VRuGa (I4mm)

The starting structure is a calculated one from the Alexandria database (agm001846853).

The geometry is from r2SCAN (our DFT code, 500 eV cutoff) under symmetry constraints. Values from the hybrid HSE06 (our DFT code) follow a separate relaxation.

Computing times, on virtual CPUs of a shared AMD EPYC server
Method | k-points | One run
r2SCAN (our DFT code) | 13×13×13 | 52 s on 1 CPU
OFR2 (VASP) | 13×13×13 | not given
SCAN (GPAW) | 13×13×13 | not given
HSE06 (our DFT code) | 11×11×11 | 61 s on 4 CPUs
HSEsol (our DFT code) | 11×11×11 | 56 s on 4 CPUs
PBEsol+DMFT (w2dynamics) | 18×18×18 | not given
One run is the wall time to compute the 3-atom cell from scratch, at fixed geometry with those k-points, plus any analysis of its bands, orbitals and charges, which differs between methods. DMFT's k-points and times are for primitive cells, which can have fewer atoms, and one run covers its bands and all the iterations of its loop.

The plasma energy is the unscreened one, from the bands' slopes on the Fermi surface, which was sampled on a fine grid of its own, and not on the k-mesh. It is not the plasmon's energy, which is shifted by transitions between bands. Among metals that have been measured, Drude fits to optical data mostly come within 10% of such values for simple and noble metals. They are up to about 40% lower for transition metals and their compounds, and lower still for strongly correlated ones. The mean over directions is a root mean square. The resistivity is only the part that phonons cause in a perfect, ordered crystal, by the Boltzmann equation with harmonic phonons and no thermal expansion. In tests, half of 74 compounds measured 1.1 to 2 times r2SCAN's value, or 1.2 to 2.1 times PBEsol's, in part from their defects. A quarter measured more, carbides often several times as much, and a few about a third less than was computed. The mean over directions is the inverse of the mean conductivity, and is near a polycrystal's value. HSE06 tends to make a metal's bands too wide and its moments too large, so a GGA is often nearer to measurement.

The crystal is tetragonal (I4mm). Its primitive cell in JSON:
{"lattice_angstrom": [[0.0, -3.0132, 0.0], [-3.0132, 0.0, 0.0], [1.5066, -1.5066, -4.4621]], "species": ["V", "Ga", "Ru"], "fractional": [[0.9997, 0.0003, 0.0007], [0.6731, 0.3269, 0.6539], [0.3486, 0.6514, 0.3028]]}

Method | Formation energy (eV/atom) | Volume per atom (Å³) | Resistivity from phonons at 300 K (mean over directions), in μΩ cm | Drude plasma energy (mean over directions), in eV
r2SCAN | −0.393 | 13.50 | 24.4 | 3.41
HSE06 | −0.466 | 13.41 | n/a | n/a

It has no band gap in r2SCAN, and the states at the Fermi level are mainly V d and Ru d. It has none in HSE06 or HSEsol either. Dynamical mean-field theory (PBEsol+DMFT in w2dynamics; U = 4.7 eV and J = 0.62 eV on Ru d; U = 4.9 eV and J = 0.64 eV on V d) describes the paramagnet at 600 K. Such results depend on U and J. The paramagnet is a Fermi liquid. It has a mass enhancement of 1.3 and no large unscreened d moment.

At 0 K, r2SCAN finds no imaginary vibration in a supercell of 375 atoms.